Relaxed structures: GeSe2

In GeSe2, one Ge atom in 16 was replaced by Mg, Ti or Pd. All runs used one cell of 48 atoms, in which the atoms and the lattice relaxed.

Mg substituting for Ge in GeSe2 (I-42d), 1 in 16, spin-polarized, relaxed in r2SCAN:
{"group": "I-4", "cell": {"a": 11.736, "c": 19.456}, "sites": [["Ge", "2c", 0, 0.5, 0.25], ["Ge", "4e", 0, 0, 0.2496], ["Ge", "8g", 0.0018, 0.7498, 0.3753], ["Ge", "8g", 0.0117, 0.2473, 0.8755], ["Ge", "8g", 0.2436, 0.7471, 0.9973], ["Mg", "2d", 0, 0.5, 0.75], ["Se", "8g", 0.1166, 0.8739, 0.8141], ["Se", "8g", 0.1181, 0.6285, 0.9337], ["Se", "8g", 0.1196, 0.373, 0.3118], ["Se", "8g", 0.1213, 0.8773, 0.3136], ["Se", "8g", 0.1222, 0.8742, 0.0569], ["Se", "8g", 0.1235, 0.1329, 0.4404], ["Se", "8g", 0.129, 0.6307, 0.4368], ["Se", "8g", 0.1336, 0.3609, 0.8122]]}

Mg substituting for Ge in GeSe2 (I-42d), 1 in 16, spin-polarized, relaxed in PBEsol:
{"group": "I-4", "cell": {"a": 11.305, "c": 19.66}, "sites": [["Ge", "2c", 0, 0.5, 0.25], ["Ge", "4e", 0, 0, 0.2493], ["Ge", "8g", 0.0008, 0.7513, 0.3749], ["Ge", "8g", 0.012, 0.2481, 0.8743], ["Ge", "8g", 0.2446, 0.7481, 0.9965], ["Mg", "2d", 0, 0.5, 0.75], ["Se", "8g", 0.1148, 0.8752, 0.0568], ["Se", "8g", 0.1196, 0.6203, 0.9326], ["Se", "8g", 0.1208, 0.1307, 0.6858], ["Se", "8g", 0.1216, 0.3736, 0.0638], ["Se", "8g", 0.1228, 0.8751, 0.5593], ["Se", "8g", 0.1251, 0.1259, 0.1852], ["Se", "8g", 0.129, 0.3705, 0.3102], ["Se", "8g", 0.141, 0.6438, 0.6893]]}

Ti substituting for Ge in GeSe2 (I-42d), 1 in 16, relaxed in r2SCAN:
{"group": "I-4", "cell": {"a": 11.899, "c": 19.16}, "sites": [["Ge", "2c", 0, 0.5, 0.25], ["Ge", "4e", 0, 0, 0.2511], ["Ge", "8g", 0.0006, 0.7494, 0.3756], ["Ge", "8g", 0.0022, 0.2468, 0.8753], ["Ge", "8g", 0.2481, 0.7501, 0.9997], ["Se", "8g", 0.1177, 0.8751, 0.8118], ["Se", "8g", 0.1179, 0.3745, 0.3125], ["Se", "8g", 0.1186, 0.8754, 0.3136], ["Se", "8g", 0.1192, 0.3706, 0.8115], ["Se", "8g", 0.1232, 0.633, 0.9363], ["Se", "8g", 0.1245, 0.1332, 0.4387], ["Se", "8g", 0.1246, 0.1282, 0.9393], ["Se", "8g", 0.1263, 0.6312, 0.4377], ["Ti", "2d", 0, 0.5, 0.75]]}

Ti substituting for Ge in GeSe2 (I-42d), 1 in 16, relaxed in PBEsol:
{"group": "I-4", "cell": {"a": 11.555, "c": 19.276}, "sites": [["Ge", "2c", 0, 0.5, 0.25], ["Ge", "4e", 0, 0, 0.2512], ["Ge", "8g", 0.0006, 0.7495, 0.3756], ["Ge", "8g", 0.0023, 0.2472, 0.8746], ["Ge", "8g", 0.2478, 0.7502, 0.9994], ["Se", "8g", 0.1213, 0.8763, 0.0606], ["Se", "8g", 0.1233, 0.6257, 0.9357], ["Se", "8g", 0.1239, 0.3737, 0.0625], ["Se", "8g", 0.1242, 0.126, 0.6861], ["Se", "8g", 0.1244, 0.1261, 0.4392], ["Se", "8g", 0.1245, 0.1251, 0.1881], ["Se", "8g", 0.1251, 0.3741, 0.3122], ["Se", "8g", 0.1266, 0.3695, 0.8094], ["Ti", "2d", 0, 0.5, 0.75]]}

Pd substituting for Ge in GeSe2 (I-42d), 1 in 16, spin-polarized, relaxed in r2SCAN:
{"group": "I-4", "cell": {"a": 11.969, "c": 18.81}, "sites": [["Ge", "2c", 0, 0.5, 0.25], ["Ge", "4e", 0, 0, 0.2527], ["Ge", "8g", 0.0014, 0.7487, 0.3766], ["Ge", "8g", 0.0051, 0.2467, 0.8712], ["Ge", "8g", 0.2443, 0.75, 0.9983], ["Pd", "2d", 0, 0.5, 0.75], ["Se", "8g", 0.1169, 0.3744, 0.3128], ["Se", "8g", 0.1179, 0.8776, 0.8115], ["Se", "8g", 0.1189, 0.8767, 0.316], ["Se", "8g", 0.12, 0.6332, 0.9334], ["Se", "8g", 0.122, 0.3606, 0.8008], ["Se", "8g", 0.1254, 0.1277, 0.9378], ["Se", "8g", 0.1255, 0.1362, 0.4399], ["Se", "8g", 0.128, 0.6311, 0.438]]}

Pd substituting for Ge in GeSe2 (I-42d), 1 in 16, spin-polarized, relaxed in PBEsol:
{"group": "I-4", "cell": {"a": 11.582, "c": 18.964}, "sites": [["Ge", "2c", 0, 0.5, 0.25], ["Ge", "4e", 0, 0, 0.2528], ["Ge", "8g", 0.0016, 0.7492, 0.3767], ["Ge", "8g", 0.0074, 0.2473, 0.8701], ["Ge", "8g", 0.2426, 0.7502, 0.9977], ["Pd", "2d", 0, 0.5, 0.75], ["Se", "8g", 0.119, 0.6254, 0.9324], ["Se", "8g", 0.1192, 0.8756, 0.0619], ["Se", "8g", 0.1219, 0.1276, 0.6834], ["Se", "8g", 0.1229, 0.1254, 0.1885], ["Se", "8g", 0.1232, 0.3717, 0.0621], ["Se", "8g", 0.1245, 0.3737, 0.3127], ["Se", "8g", 0.1268, 0.129, 0.4402], ["Se", "8g", 0.1307, 0.3588, 0.7975]]}
